Relaxed structures: SrVP2O8

One point defect at a time was put into SrVP2O8: O vacancy (site 3 of 3); Sr vacancy. The perfect cell has 48 atoms. Its lattice was held, and the atoms relaxed.

SrVP2O8 (C2/m), spin-polarized, relaxed in PBEsol:
{"group": "C2/m", "cell": {"a": 7.991, "b": 5.196, "c": 7.301, "beta": 93.99}, "sites": [["O", "4i", 0.1968, 0.5, 0.0938], ["O", "4i", 0.2273, 0, 0.5563], ["O", "8j", 0.0249, 0.2546, 0.3073], ["P", "4i", 0.1333, 0.5, 0.2843], ["Sr", "2a", 0, 0, 0], ["V", "2c", 0, 0, 0.5]]}

A neutral O vacancy (site 3 of 3) in SrVP2O8 (C2/m), 48-atom cell, spin-polarized, relaxed in PBEsol:
47
Lattice="0.5185 5.1964 -7.2827 0.5185 -5.1964 -7.2827 -7.991 5.1964 -0.0121" pbc="T T T"
O -6.924 3.896 -12.353
O -2.866 1.345 -12.349
O -6.914 6.549 -12.333
O -4.865 2.747 -11.523
O -1.012 0.023 -11.33
V 0.779 0.028 -10.941
V -3.182 2.68 -10.898
O -5.405 5.207 -10.555
O -1.416 2.665 -10.495
O -3.458 1.264 -9.585
O 0.507 1.347 -9.551
O 0.502 -1.294 -9.546
P -0.369 -2.572 -9.378
P -4.366 0.015 -9.381
O -3.607 3.886 -9.423
P -0.381 2.602 -9.322
P -4.436 5.212 -9.345
O -0.957 -2.545 -7.982
O -4.949 0.118 -7.985
O -1.029 2.453 -7.957
O -5.091 5.309 -7.986
Sr 0.416 -0.047 -7.296
Sr -7.41 0.091 -7.291
Sr -3.531 2.436 -7.257
Sr -3.427 7.715 -7.344
O -5.956 7.943 -6.71
O -5.959 2.591 -6.619
O -1.918 5.256 -6.612
O -2.306 -0.556 -6.384
P -6.528 7.86 -5.315
P -6.549 2.622 -5.222
P -2.542 5.233 -5.231
O -7.421 3.895 -5.072
O -3.404 3.935 -5.08
O -7.316 6.545 -5.103
O -3.463 1.159 -4.974
P -2.784 -0.302 -4.944
O -1.462 0.03 -4.07
O -5.511 2.626 -4.073
V -3.716 2.568 -3.673
V 0.251 0.022 -3.65
O -1.933 2.608 -3.242
O -5.953 5.215 -3.223
O -4.003 1.24 -2.259
O -0.062 -1.295 -2.156
O -0.002 1.362 -2.248
O -4.054 3.907 -2.245

A neutral O vacancy (site 3 of 3) in SrVP2O8 (C2/m), 48-atom cell, spin-polarized, relaxed in r2SCAN:
47
Lattice="0.5578 5.1989 -7.3413 0.5578 -5.1989 -7.3413 -7.9641 5.1989 0.0328" pbc="T T T"
O -2.792 1.342 -12.431
O -6.838 3.888 -12.405
O -6.824 6.549 -12.392
O -4.799 2.741 -11.576
O -0.942 0.022 -11.434
V 0.831 0.022 -11.024
V -3.105 2.683 -10.972
O -1.341 2.662 -10.561
O -5.344 5.208 -10.574
O 0.541 -1.301 -9.613
O -3.384 1.264 -9.634
O 0.554 1.345 -9.613
O -3.519 3.905 -9.496
P -0.307 -2.581 -9.445
P -4.283 0.02 -9.435
P -0.309 2.606 -9.395
P -4.35 5.213 -9.389
O -0.905 -2.572 -8.061
O -4.874 0.103 -8.048
O -0.954 2.496 -8.034
O -4.991 5.287 -8.03
Sr 0.457 -0.047 -7.346
Sr -7.354 0.069 -7.31
Sr -3.471 2.477 -7.298
O -5.92 7.934 -6.696
O -5.921 2.599 -6.612
O -1.908 5.241 -6.634
O -2.237 -0.523 -6.414
P -2.528 5.235 -5.261
P -6.494 7.858 -5.308
P -6.516 2.617 -5.226
O -7.378 3.883 -5.06
O -3.385 3.951 -5.09
O -7.279 6.551 -5.097
P -2.736 -0.281 -4.987
O -3.428 1.157 -5.002
O -1.447 0.028 -4.078
O -5.471 2.618 -4.085
V 0.277 0.017 -3.678
V -3.688 2.572 -3.675
O -1.914 2.604 -3.245
O -5.897 5.224 -3.221
O -3.985 1.243 -2.251
O 0.019 1.368 -2.269
O -0.021 -1.31 -2.187
O -4.015 3.921 -2.245
Sr -3.948 2.543 -0.039

A neutral Sr vacancy in SrVP2O8 (C2/m), 48-atom cell, spin-polarized, relaxed in PBEsol:
{"group": "C2/m", "cell": {"a": 14.602, "b": 10.393, "c": 10.443, "beta": 130.24}, "sites": [["O", "4i", 0.1535, 0, 0.768], ["O", "4i", 0.1862, 0.5, 0.7813], ["O", "4i", 0.2011, 0.5, 0.2922], ["O", "4i", 0.2086, 0, 0.348], ["O", "8j", 0.0483, 0.2803, 0.1991], ["O", "8j", 0.0851, 0.2532, 0.7242], ["O", "8j", 0.104, 0.3772, 0.5215], ["O", "8j", 0.1059, 0.1225, 0.5246], ["O", "8j", 0.134, 0.1317, 0.9658], ["O", "8j", 0.1573, 0.3748, 0.9819], ["P", "4i", 0.1706, 0, 0.6353], ["P", "4i", 0.1773, 0.5, 0.6244], ["P", "8j", 0.0776, 0.2603, 0.867], ["Sr", "2b", 0, 0.5, 0], ["Sr", "4f", 0.25, 0.25, 0.5], ["V", "4h", 0, 0.2514, 0.5], ["V", "4i", 0.2301, 0, 0.9923]]}

A neutral Sr vacancy in SrVP2O8 (C2/m), 48-atom cell, spin-polarized, relaxed in r2SCAN:
{"group": "C2/m", "cell": {"a": 14.725, "b": 10.398, "c": 10.405, "beta": 130.27}, "sites": [["O", "4i", 0.1559, 0, 0.7702], ["O", "4i", 0.1864, 0.5, 0.782], ["O", "4i", 0.2025, 0.5, 0.2926], ["O", "4i", 0.2085, 0, 0.3431], ["O", "8j", 0.0436, 0.2778, 0.1945], ["O", "8j", 0.0896, 0.2534, 0.729], ["O", "8j", 0.1052, 0.3779, 0.5212], ["O", "8j", 0.1069, 0.1218, 0.5249], ["O", "8j", 0.1381, 0.1327, 0.9685], ["O", "8j", 0.1584, 0.3754, 0.9838], ["P", "4i", 0.1704, 0, 0.6335], ["P", "4i", 0.1762, 0.5, 0.622], ["P", "8j", 0.0798, 0.2623, 0.8675], ["Sr", "2b", 0, 0.5, 0], ["Sr", "4f", 0.25, 0.25, 0.5], ["V", "4h", 0, 0.2509, 0.5], ["V", "4i", 0.2274, 0, 0.9924]]}
